Monoclinic In8P3Sb5 from first principles

The starting structure is that of InSb (F-43m), with 3/8 of the Sb replaced by P in one ordered arrangement.

r2SCAN: meta-GGA DFT (VASP), gave the structure
HSE06: hybrid DFT (VASP), at the r2SCAN geometry
PBEsol: plane-wave DFT (VASP), relaxed for itself

Computing times, on virtual CPUs of a shared Intel Xeon server
Method | k-points | One run
r2SCAN (VASP) | 6×6×2 | not given
r2SCAN (GPAW) | 6×6×2 | 53 min on 8 CPUs
PBEsol (VASP) | 6×6×2 | not given
MS-B86bl (VASP) | 6×6×2 | not given
r2SCAN50 (VASP) | 3×3×1 | not given
HSE06 (VASP) | 3×3×1 | not given
One run is the wall time to compute the 16-atom cell from scratch, at fixed geometry with those k-points, plus any analysis of its bands, orbitals and charges, which differs between methods.

Spin-orbit coupling is left out of the properties listed below, though the crystal holds Sb. The formation energy's elemental references include orthorhombic P.

data_In8P3Sb5
_symmetry_space_group_name_H-M 'Cm'
_symmetry_Int_Tables_number 8
_cell_length_a 14.803
_cell_length_b 4.462
_cell_length_c 15.432
_cell_angle_alpha 90
_cell_angle_beta 100.15
_cell_angle_gamma 90
loop_
_atom_site_label
_atom_site_fract_x
_atom_site_fract_y
_atom_site_fract_z
P1 0.1869 0 0.5248
P2 0.6891 0 0.2893
P3 0.438 0 0.9077
In1 0.9929 0 0.9888
In2 0.494 0 0.7606
In3 0.011 0 0.5021
In4 0.2417 0 0.3744
In5 0.5133 0 0.2504
In6 0.745 0 0.1402
In7 0.2623 0 0.8759
In8 0.7412 0 0.6088
Sb1 0.1865 0 0.0334
Sb2 0.6877 0 0.7773
Sb3 0.9345 0 0.6567
Sb4 0.4373 0 0.4052
Sb5 0.9384 0 0.1544

At 0 K, the machine-learned potential PET-OMat-S finds no imaginary vibration in a supercell of 64 atoms.

Band gap (eV): r2SCAN gives 0.02, HSE06 gives 0.32, PBEsol gives 0.00
Formation energy (eV/atom): r2SCAN gives −0.259, PBEsol gives −0.094
Volume per atom (Å³): r2SCAN gives 31.35, PBEsol gives 30.87

The r2SCAN gap is so narrow that the bands may be crossed or inverted. r2SCAN50 typically makes a semiconductor's gap 2.2 eV too wide. The hybrid r2SCAN50 in the program VASP disagrees on the band gap, giving 2.38 eV.